Triclinic TaW2MoS8 from first principles

This crystal was modelled from W3MoS8 (Cm; itself made from WS2 by substitution) by replacing 33.3% of the W by Ta in an ordered pattern.

How was it computed?
PBE+D3(BJ): plane-wave DFT (VASP), gave the structure

Computing times, on virtual CPUs of a shared server
Method | k-points | One run
PBE+D3(BJ) (VASP) | 6×6×6 | 2.9 min on 8 CPUs
r2SCAN+rVV10 (VASP) | 6×6×6 | 3 min on 16 CPUs
One run is the wall time to compute the 12-atom cell from scratch, at fixed geometry with those k-points, plus any analysis of its bands, orbitals and charges, which differs between methods.

The density of states is a broadened average over interpolated bands, and can be 20% or more from the value at the Fermi level itself. The orbitals' densities at the program's own Fermi level add up to more than the PBE+D3(BJ) density of states. Two such values in three are over 10% too low, and some by half. The formation energy's elemental references include the S8 molecule.

Where are the atoms?
The crystal is triclinic (P1). Its primitive cell in POSCAR format:
TaW2MoS8
1.0
6.1861 -3.2012 -0.1739
6.1861 3.2013 -0.173
-1.5158 0.0008 5.3319
S Mo Ta W
8 1 1 2
Direct
0.1296 0.1371 0.4197
0.8655 0.8722 0.2425
0.8821 0.3821 0.9192
0.6197 0.1199 0.7437
0.6373 0.6295 0.4212
0.3722 0.3655 0.2439
0.3828 0.8831 0.9295
0.119 0.6193 0.7522
0.5043 0.4976 0.0014
0.2516 0.7504 0.5025
0.9976 0.0042 0
0.7505 0.2513 0.499

What does the calculation predict?
Method | Formation energy (eV/atom) | Volume per atom (Å³) | Density of states within 0.4 eV of E_F (states/eV per atom)
PBE+D3(BJ) | −1.019 | 17.46 | 0.24

It has no band gap in PBE+D3(BJ), and the states at the Fermi level are mainly W d, S p and Mo d.